Relaxed structures: Sb2SSeTe

Sheets with different numbers of (0001) layers were taken from layered Sb2SSeTe, stacked as in the bulk. Indices refer to the conventional cell of the ordered crystal (R3m). Each sheet stands free in vacuum, and its atoms and in-plane lattice relaxed.

Sb2SSeTe (R3m), relaxed in r2SCAN+D3(BJ) (VASP):
{"group": "R3m", "cell": {"a": 4.064, "c": 29.032}, "sites": [["S", "3a", 0, 0, 0.2206], ["Sb", "3a", 0, 0, 0.3944], ["Sb", "3a", 0, 0, 0.6], ["Se", "3a", 0, 0, 0.9958], ["Te", "3a", 0, 0, 0.7892]]}

Sb2SSeTe (R3m), relaxed in r2SCAN+D4 (VASP):
{"group": "R3m", "cell": {"a": 4.07, "c": 29.212}, "sites": [["S", "3a", 0, 0, 0.2213], ["Sb", "3a", 0, 0, 0.3941], ["Sb", "3a", 0, 0, 0.6003], ["Se", "3a", 0, 0, 0.9959], ["Te", "3a", 0, 0, 0.7885]]}

Sb2SSeTe (R3m), relaxed in LDA (SIESTA):
{"group": "R3m", "cell": {"a": 4.069, "c": 27.712}, "sites": [["S", "3a", 0, 0, 0.2146], ["Sb", "3a", 0, 0, 0.3973], ["Sb", "3a", 0, 0, 0.5977], ["Se", "3a", 0, 0, 0.9952], ["Te", "3a", 0, 0, 0.7952]]}

A sheet of Sb2SSeTe (R3m), 1 layer, relaxed in r2SCAN+D3(BJ) (VASP):
5
Lattice="4.0527 0 0 -2.0263 3.5097 0 0 0 19.8538" pbc="T T F"
Te 2.026 1.17 6.5
Sb 0 2.34 8.302
Se 0 0 10.158
Sb 2.026 1.17 12.029
S 0 2.34 13.345

A sheet of Sb2SSeTe (R3m), 1 layer, relaxed in LDA (SIESTA):
5
Lattice="4.0342 0 0 -2.0171 3.4937 0 0 0 19.8538" pbc="T T F"
Te 2.017 1.165 6.499
Sb 0 2.329 8.313
Se 0 0 10.154
Sb 2.017 1.165 12.018
S 0 2.329 13.35

A sheet of Sb2SSeTe (R3m), 2 layers, relaxed in r2SCAN+D3(BJ) (VASP):
10
Lattice="4.0569 0 0 -2.0284 3.5134 0 0 0 29.2717" pbc="T T F"
Te 2.028 1.171 6.329
Sb 0 2.342 8.129
Se 0 0 9.983
Sb 2.028 1.171 11.843
S 0 2.342 13.166
Te 0 0 16.101
Sb 2.028 1.171 17.901
Se 0 2.342 19.753
Sb 0 0 21.621
S 2.028 1.171 22.933

A sheet of Sb2SSeTe (R3m), 2 layers, relaxed in r2SCAN+D4 (VASP):
10
Lattice="4.0629 0 0 -2.0315 3.5186 0 0 0 29.2717" pbc="T T F"
Te 2.031 1.173 6.301
Sb 0 2.346 8.099
Se 0 0 9.954
Sb 2.031 1.173 11.816
S 0 2.346 13.136
Te 0 0 16.13
Sb 2.031 1.173 17.929
Se 0 2.346 19.782
Sb 0 0 21.651
S 2.031 1.173 22.959

A sheet of Sb2SSeTe (R3m), 2 layers, relaxed in LDA (SIESTA):
10
Lattice="4.0489 0 0 -2.0244 3.5064 0 0 0 29.2717" pbc="T T F"
Te 2.024 1.169 6.556
Sb 0 2.338 8.361
Se 0 0 10.2
Sb 2.024 1.169 12.046
S 0 2.338 13.412
Te 0 0 15.872
Sb 2.024 1.169 17.688
Se 0 2.338 19.529
Sb 0 0 21.386
S 2.024 1.169 22.707
